Relaxed structures: SrCa2PbTe4

One point defect at a time was put into SrCa2PbTe4: Sr vacancy; Sr interstitial; H interstitial. The perfect cell has 32 atoms. Its lattice was held, and the atoms relaxed.

A neutral Sr vacancy in SrCa2PbTe4 (P2/m), 32-atom cell, relaxed in r2SCAN:
{"group": "C2/m", "cell": {"a": 15.927, "b": 18.393, "c": 9.218, "beta": 125.13}, "sites": [["Ca", "2c", 0, 0, 0.5], ["Ca", "2d", 0, 0.5, 0.5], ["Ca", "4h", 0, 0.2505, 0.5], ["Ca", "8j", 0.2473, 0.1241, 0.496], ["Pb", "8j", 0.2423, 0.1223, 0.9994], ["Sr", "2b", 0, 0.5, 0], ["Sr", "4g", 0, 0.2473, 0], ["Te", "4i", 0.2432, 0.5, 0.7369], ["Te", "4i", 0.2453, 0, 0.7402], ["Te", "8j", 0.0023, 0.1248, 0.2634], ["Te", "8j", 0.0034, 0.375, 0.2618], ["Te", "8j", 0.2452, 0.25, 0.7397]]}

A neutral Sr vacancy in SrCa2PbTe4 (P2/m), 32-atom cell, relaxed in PBEsol:
{"group": "C2/m", "cell": {"a": 15.705, "b": 18.135, "c": 9.09, "beta": 125.12}, "sites": [["Ca", "2c", 0, 0, 0.5], ["Ca", "2d", 0, 0.5, 0.5], ["Ca", "4h", 0, 0.2492, 0.5], ["Ca", "8j", 0.2478, 0.1242, 0.4963], ["Pb", "8j", 0.2438, 0.1227, 0], ["Sr", "2b", 0, 0.5, 0], ["Sr", "4g", 0, 0.2469, 0], ["Te", "4i", 0.2439, 0.5, 0.7371], ["Te", "4i", 0.2455, 0, 0.7405], ["Te", "8j", 0.003, 0.1238, 0.2625], ["Te", "8j", 0.003, 0.3746, 0.2619], ["Te", "8j", 0.2449, 0.2495, 0.7397]]}

A neutral Sr interstitial in SrCa2PbTe4 (P2/m), 32-atom cell, relaxed in r2SCAN:
33
Lattice="5.301 0 7.5416 -7.9635 9.1963 -0.0033 -7.9635 -9.1963 -0.0033" pbc="T T T"
Pb -12.669 1.223 0.369
Te -10.732 -4.416 1.848
Te -6.655 -2.136 1.88
Te -2.694 0.26 1.855
Te -6.656 2.539 1.896
Te -6.66 7.128 1.915
Te -6.815 -6.527 2.06
Te -10.475 0.085 2.082
Te -2.637 -4.222 2.232
Ca -5.36 0.178 3.636
Ca -5.341 -8.99 3.726
Ca -9.336 -2.297 3.686
Ca -1.36 -1.874 3.725
Ca -9.336 2.519 3.71
Ca -1.362 2.491 3.703
Ca -5.368 4.83 3.689
Ca -5.354 -4.344 3.78
Te -8.071 0.047 5.182
Te -3.88 2.383 5.344
Te -0.233 -4.26 5.359
Te -4.055 -6.704 5.523
Te -4.079 -2.037 5.544
Te -0.003 0.262 5.549
Te -4.02 7.094 5.489
Te -7.988 -4.415 5.588
Pb -5.999 3.721 7.052
Sr -2.673 -8.996 7.446
Pb -6.686 -2.205 7.45
Sr -2.744 -4.375 7.456
Sr 1.307 -2.084 7.481
Sr -2.686 0.21 7.508
Pb 1.28 2.492 7.485
Sr -2.72 4.833 7.511

A neutral Sr interstitial in SrCa2PbTe4 (P2/m), 32-atom cell, relaxed in PBEsol:
33
Lattice="5.2267 0 7.437 -7.8522 9.0677 -0.003 -7.8522 -9.0677 -0.003" pbc="T T T"
Pb -12.48 1.184 0.363
Te -10.588 -4.37 1.82
Te -2.662 0.268 1.829
Te -6.57 -2.109 1.861
Te -6.563 2.501 1.877
Te -6.558 7.032 1.884
Te -6.713 -6.439 2.023
Te -10.313 0.052 2.078
Te -2.586 -4.148 2.21
Ca -9.209 -2.313 3.643
Ca -5.286 0.175 3.587
Ca -5.297 4.762 3.647
Ca -5.266 -8.864 3.67
Ca -5.278 -4.281 3.726
Ca -1.335 -1.814 3.666
Ca -9.206 2.484 3.66
Ca -1.341 2.463 3.651
Te -7.974 0.022 5.1
Te -0.246 -4.18 5.263
Te -3.829 2.353 5.274
Te -4.001 -6.608 5.44
Te -3.969 6.992 5.415
Te -7.868 -4.369 5.515
Te -4.012 -2.005 5.457
Te -0.001 0.271 5.473
Pb -5.928 3.689 6.958
Sr -2.642 -8.87 7.341
Pb -6.586 -2.152 7.35
Sr -2.708 -4.313 7.351
Sr 1.282 -2.047 7.378
Sr -2.65 0.209 7.406
Pb 1.261 2.458 7.381
Sr -2.679 4.765 7.409

A neutral H interstitial in SrCa2PbTe4 (P2/m), 32-atom cell, spin-polarized, relaxed in r2SCAN:
33
Lattice="5.301 0 7.5416 -7.9635 9.1963 -0.0033 -7.9635 -9.1963 -0.0033" pbc="T T T"
Pb -3.959 -2.299 0.016
Sr 0.002 0 0.012
Pb -11.905 2.286 0.009
Pb -3.942 2.312 0.012
Sr -7.961 4.598 0.008
Pb -12.029 -2.299 0.092
Te -6.608 -6.894 1.942
Te -6.608 2.296 1.942
Te -2.655 -4.579 1.994
Te -6.583 -2.299 2.018
Te -10.589 -0.017 1.954
Te -2.655 -0.019 1.994
Te -2.625 4.615 1.957
Te -6.638 6.897 2.016
Ca -5.318 -4.656 3.748
Ca -5.318 0.058 3.748
Ca -9.264 -2.299 3.79
Ca -13.227 0.017 3.758
Ca -9.267 2.293 3.768
Ca -1.304 2.305 3.771
Ca -5.264 4.581 3.761
Ca -1.328 -2.299 3.905
Te -3.967 -6.88 5.579
Te -7.933 -4.605 5.601
Te -4.187 -2.299 5.568
Te -7.933 0.007 5.601
Te 0.099 0.052 5.582
Te -3.967 2.282 5.579
Te -7.865 4.546 5.579
Te -3.989 6.897 5.573
H -1.981 -2.299 6.184
Sr -2.595 -4.522 7.496
Sr -2.595 -0.076 7.496

A neutral H interstitial in SrCa2PbTe4 (P2/m), 32-atom cell, spin-polarized, relaxed in PBEsol:
33
Lattice="5.2267 0 7.437 -7.8522 9.0677 -0.003 -7.8522 -9.0677 -0.003" pbc="T T T"
Pb -3.919 -2.267 0.006
Sr 0.001 -0.004 0.01
Pb -11.737 2.256 0.017
Pb -3.885 2.278 0.02
Sr -7.851 4.538 0.007
Pb -11.866 -2.267 0.082
Te -6.519 -6.798 1.914
Te -10.44 -0.018 1.923
Te -6.519 2.264 1.914
Te -2.588 4.551 1.926
Te -2.622 -4.514 1.963
Te -6.487 -2.267 1.996
Te -2.622 -0.02 1.963
Te -6.554 6.801 1.996
Ca -5.241 -4.592 3.699
Ca -9.136 -2.267 3.738
Ca -13.042 0.017 3.701
Ca -5.241 0.058 3.699
Ca -9.142 2.261 3.713
Ca -1.29 2.272 3.716
Ca -5.19 4.516 3.704
Ca -1.324 -2.267 3.852
Te -3.913 -6.787 5.503
Te -7.82 -4.542 5.522
Te -4.126 -2.267 5.496
Te -7.82 0.008 5.522
Te 0.094 0.047 5.502
Te -3.913 2.253 5.503
Te -7.758 4.487 5.499
Te -3.939 6.801 5.49
H -1.893 -2.267 6.131
Sr -2.558 -4.455 7.389
Sr -2.558 -0.079 7.389
